Relaxed structures: Pb5S4Se

In Pb5S4Se, every Pb atom was replaced by Mg or Hg. Each began in the structure of Pb5S4Se, and the atoms and the lattice relaxed within its symmetry.

Pb5S4Se (I4/mmm), relaxed in r2SCAN (our DFT code):
{"group": "I4/mmm", "cell": {"a": 4.256, "c": 30.073}, "sites": [["Pb", "2a", 0, 0, 0], ["Pb", "4e", 0, 0, 0.1999], ["Pb", "4e", 0, 0, 0.3977], ["S", "4e", 0, 0, 0.1009], ["S", "4e", 0, 0, 0.2994], ["Se", "2b", 0, 0, 0.5]]}

Pb5S4Se (I4/mmm), relaxed in PBEsol (our DFT code):
{"group": "I4/mmm", "cell": {"a": 4.204, "c": 29.709}, "sites": [["Pb", "2a", 0, 0, 0], ["Pb", "4e", 0, 0, 0.1999], ["Pb", "4e", 0, 0, 0.3977], ["S", "4e", 0, 0, 0.1007], ["S", "4e", 0, 0, 0.2993], ["Se", "2b", 0, 0, 0.5]]}

Pb5S4Se (I4/mmm), relaxed in AM05 (VASP):
{"group": "I4/mmm", "cell": {"a": 4.211, "c": 29.758}, "sites": [["Pb", "2a", 0, 0, 0], ["Pb", "4e", 0, 0, 0.1999], ["Pb", "4e", 0, 0, 0.3977], ["S", "4e", 0, 0, 0.1008], ["S", "4e", 0, 0, 0.2993], ["Se", "2b", 0, 0, 0.5]]}

Pb5S4Se (I4/mmm), relaxed in BEEF-vdW (VASP):
{"group": "I4/mmm", "cell": {"a": 4.316, "c": 30.498}, "sites": [["Pb", "2a", 0, 0, 0], ["Pb", "4e", 0, 0, 0.1999], ["Pb", "4e", 0, 0, 0.3976], ["S", "4e", 0, 0, 0.101], ["S", "4e", 0, 0, 0.2994], ["Se", "2b", 0, 0, 0.5]]}

Pb5S4Se (I4/mmm), relaxed in r2SCAN+rVV10 (our DFT code):
{"group": "I4/mmm", "cell": {"a": 4.232, "c": 29.904}, "sites": [["Pb", "2a", 0, 0, 0], ["Pb", "4e", 0, 0, 0.1999], ["Pb", "4e", 0, 0, 0.3978], ["S", "4e", 0, 0, 0.1008], ["S", "4e", 0, 0, 0.2993], ["Se", "2b", 0, 0, 0.5]]}

Pb5S4Se (I4/mmm), relaxed in HSE06 (our DFT code):
{"group": "I4/mmm", "cell": {"a": 4.252, "c": 30.044}, "sites": [["Pb", "2a", 0, 0, 0], ["Pb", "4e", 0, 0, 0.1999], ["Pb", "4e", 0, 0, 0.3977], ["S", "4e", 0, 0, 0.101], ["S", "4e", 0, 0, 0.2994], ["Se", "2b", 0, 0, 0.5]]}

Pb5S4Se (I4/mmm), relaxed in HISS (our DFT code):
{"group": "I4/mmm", "cell": {"a": 4.238, "c": 29.946}, "sites": [["Pb", "2a", 0, 0, 0], ["Pb", "4e", 0, 0, 0.1999], ["Pb", "4e", 0, 0, 0.3977], ["S", "4e", 0, 0, 0.101], ["S", "4e", 0, 0, 0.2995], ["Se", "2b", 0, 0, 0.5]]}

Mg5S4Se (I4/mmm), relaxed in r2SCAN (our DFT code):
{"group": "I4/mmm", "cell": {"a": 3.722, "c": 26.277}, "sites": [["Mg", "2a", 0, 0, 0], ["Mg", "4e", 0, 0, 0.2003], ["Mg", "4e", 0, 0, 0.3964], ["S", "4e", 0, 0, 0.1018], ["S", "4e", 0, 0, 0.2989], ["Se", "2b", 0, 0, 0.5]]}

Mg5S4Se (I4/mmm), relaxed in PBEsol (our DFT code):
{"group": "I4/mmm", "cell": {"a": 3.707, "c": 26.166}, "sites": [["Mg", "2a", 0, 0, 0], ["Mg", "4e", 0, 0, 0.2002], ["Mg", "4e", 0, 0, 0.3965], ["S", "4e", 0, 0, 0.1016], ["S", "4e", 0, 0, 0.2989], ["Se", "2b", 0, 0, 0.5]]}

Mg5S4Se (I4/mmm), relaxed in AM05 (VASP):
{"group": "I4/mmm", "cell": {"a": 3.71, "c": 26.178}, "sites": [["Mg", "2a", 0, 0, 0], ["Mg", "4e", 0, 0, 0.2002], ["Mg", "4e", 0, 0, 0.3964], ["S", "4e", 0, 0, 0.1017], ["S", "4e", 0, 0, 0.2988], ["Se", "2b", 0, 0, 0.5]]}

Mg5S4Se (I4/mmm), relaxed in BEEF-vdW (VASP):
{"group": "I4/mmm", "cell": {"a": 3.748, "c": 26.456}, "sites": [["Mg", "2a", 0, 0, 0], ["Mg", "4e", 0, 0, 0.2002], ["Mg", "4e", 0, 0, 0.3961], ["S", "4e", 0, 0, 0.1019], ["S", "4e", 0, 0, 0.2988], ["Se", "2b", 0, 0, 0.5]]}

Mg5S4Se (I4/mmm), relaxed in r2SCAN+rVV10 (our DFT code):
{"group": "I4/mmm", "cell": {"a": 3.711, "c": 26.203}, "sites": [["Mg", "2a", 0, 0, 0], ["Mg", "4e", 0, 0, 0.2003], ["Mg", "4e", 0, 0, 0.3965], ["S", "4e", 0, 0, 0.1017], ["S", "4e", 0, 0, 0.2989], ["Se", "2b", 0, 0, 0.5]]}

Mg5S4Se (I4/mmm), relaxed in HISS (our DFT code):
{"group": "I4/mmm", "cell": {"a": 3.711, "c": 26.198}, "sites": [["Mg", "2a", 0, 0, 0], ["Mg", "4e", 0, 0, 0.2003], ["Mg", "4e", 0, 0, 0.3963], ["S", "4e", 0, 0, 0.1019], ["S", "4e", 0, 0, 0.2989], ["Se", "2b", 0, 0, 0.5]]}

Hg5S4Se (I4/mmm), unstable to distortion according to a learned potential, relaxed in PBEsol (our DFT code):
{"group": "I4/mmm", "cell": {"a": 3.886, "c": 27.546}, "sites": [["Hg", "2a", 0, 0, 0], ["Hg", "4e", 0, 0, 0.2005], ["Hg", "4e", 0, 0, 0.3966], ["S", "4e", 0, 0, 0.1028], ["S", "4e", 0, 0, 0.2984], ["Se", "2b", 0, 0, 0.5]]}

Hg5S4Se (I4/mmm), unstable to distortion according to a learned potential, relaxed in AM05 (VASP):
{"group": "I4/mmm", "cell": {"a": 3.9, "c": 27.668}, "sites": [["Hg", "2a", 0, 0, 0], ["Hg", "4e", 0, 0, 0.2005], ["Hg", "4e", 0, 0, 0.3964], ["S", "4e", 0, 0, 0.1031], ["S", "4e", 0, 0, 0.2983], ["Se", "2b", 0, 0, 0.5]]}

Hg5S4Se (I4/mmm), unstable to distortion according to a learned potential, relaxed in BEEF-vdW (VASP):
{"group": "I4/mmm", "cell": {"a": 4.022, "c": 28.596}, "sites": [["Hg", "2a", 0, 0, 0], ["Hg", "4e", 0, 0, 0.2005], ["Hg", "4e", 0, 0, 0.396], ["S", "4e", 0, 0, 0.1038], ["S", "4e", 0, 0, 0.2979], ["Se", "2b", 0, 0, 0.5]]}

Hg5S4Se (I4/mmm), unstable to distortion according to a learned potential, relaxed in r2SCAN+rVV10 (our DFT code):
{"group": "I4/mmm", "cell": {"a": 3.905, "c": 27.799}, "sites": [["Hg", "2a", 0, 0, 0], ["Hg", "4e", 0, 0, 0.2004], ["Hg", "4e", 0, 0, 0.3964], ["S", "4e", 0, 0, 0.1029], ["S", "4e", 0, 0, 0.2984], ["Se", "2b", 0, 0, 0.5]]}

Hg5S4Se (I4/mmm), unstable to distortion according to a learned potential, relaxed in HSE06 (our DFT code):
{"group": "I4/mmm", "cell": {"a": 3.879, "c": 28.594}, "sites": [["Hg", "2a", 0, 0, 0], ["Hg", "4e", 0, 0, 0.2004], ["Hg", "4e", 0, 0, 0.3956], ["S", "4e", 0, 0, 0.1035], ["S", "4e", 0, 0, 0.2984], ["Se", "2b", 0, 0, 0.5]]}

Hg5S4Se (I4/mmm), unstable to distortion according to a learned potential, relaxed in HISS (our DFT code):
{"group": "I4/mmm", "cell": {"a": 3.877, "c": 28.242}, "sites": [["Hg", "2a", 0, 0, 0], ["Hg", "4e", 0, 0, 0.2002], ["Hg", "4e", 0, 0, 0.3952], ["S", "4e", 0, 0, 0.1029], ["S", "4e", 0, 0, 0.2988], ["Se", "2b", 0, 0, 0.5]]}

Hg5S4Se (I4/mmm), held on the lattice of Pb5S4Se, relaxed in r2SCAN (our DFT code):
{"group": "I4/mmm", "cell": {"a": 4.256, "c": 30.071}, "sites": [["Hg", "2a", 0, 0, 0], ["Hg", "4e", 0, 0, 0.2053], ["Hg", "4e", 0, 0, 0.3824], ["S", "4e", 0, 0, 0.1213], ["S", "4e", 0, 0, 0.2897], ["Se", "2b", 0, 0, 0.5]]}

Hg5S4Se (I4/mmm), held on the lattice of Pb5S4Se, relaxed in PBEsol (our DFT code):
{"group": "I4/mmm", "cell": {"a": 4.205, "c": 29.707}, "sites": [["Hg", "2a", 0, 0, 0], ["Hg", "4e", 0, 0, 0.205], ["Hg", "4e", 0, 0, 0.3846], ["S", "4e", 0, 0, 0.1205], ["S", "4e", 0, 0, 0.2898], ["Se", "2b", 0, 0, 0.5]]}

Hg5S4Se (I4/mmm), held on the lattice of Pb5S4Se, relaxed in AM05 (VASP):
{"group": "I4/mmm", "cell": {"a": 4.211, "c": 29.761}, "sites": [["Hg", "2a", 0, 0, 0], ["Hg", "4e", 0, 0, 0.205], ["Hg", "4e", 0, 0, 0.3842], ["S", "4e", 0, 0, 0.121], ["S", "4e", 0, 0, 0.2894], ["Se", "2b", 0, 0, 0.5]]}

Hg5S4Se (I4/mmm), held on the lattice of Pb5S4Se, relaxed in BEEF-vdW (VASP):
{"group": "I4/mmm", "cell": {"a": 4.317, "c": 30.495}, "sites": [["Hg", "2a", 0, 0, 0], ["Hg", "4e", 0, 0, 0.205], ["Hg", "4e", 0, 0, 0.3868], ["S", "4e", 0, 0, 0.1206], ["S", "4e", 0, 0, 0.2893], ["Se", "2b", 0, 0, 0.5]]}

Hg5S4Se (I4/mmm), held on the lattice of Pb5S4Se, relaxed in r2SCAN+rVV10 (our DFT code):
{"group": "I4/mmm", "cell": {"a": 4.232, "c": 29.904}, "sites": [["Hg", "2a", 0, 0, 0], ["Hg", "4e", 0, 0, 0.2049], ["Hg", "4e", 0, 0, 0.384], ["S", "4e", 0, 0, 0.1199], ["S", "4e", 0, 0, 0.2903], ["Se", "2b", 0, 0, 0.5]]}

Hg5S4Se (I4/mmm), held on the lattice of Pb5S4Se, relaxed in HSE06 (our DFT code):
{"group": "I4/mmm", "cell": {"a": 4.252, "c": 30.042}, "sites": [["Hg", "2a", 0, 0, 0], ["Hg", "4e", 0, 0, 0.2055], ["Hg", "4e", 0, 0, 0.3789], ["S", "4e", 0, 0, 0.1218], ["S", "4e", 0, 0, 0.2903], ["Se", "2b", 0, 0, 0.5]]}

Hg5S4Se (I4/mmm), held on the lattice of Pb5S4Se, relaxed in HISS (our DFT code):
{"group": "I4/mmm", "cell": {"a": 4.238, "c": 29.945}, "sites": [["Hg", "2a", 0, 0, 0], ["Hg", "4e", 0, 0, 0.2054], ["Hg", "4e", 0, 0, 0.3769], ["S", "4e", 0, 0, 0.1217], ["S", "4e", 0, 0, 0.2908], ["Se", "2b", 0, 0, 0.5]]}
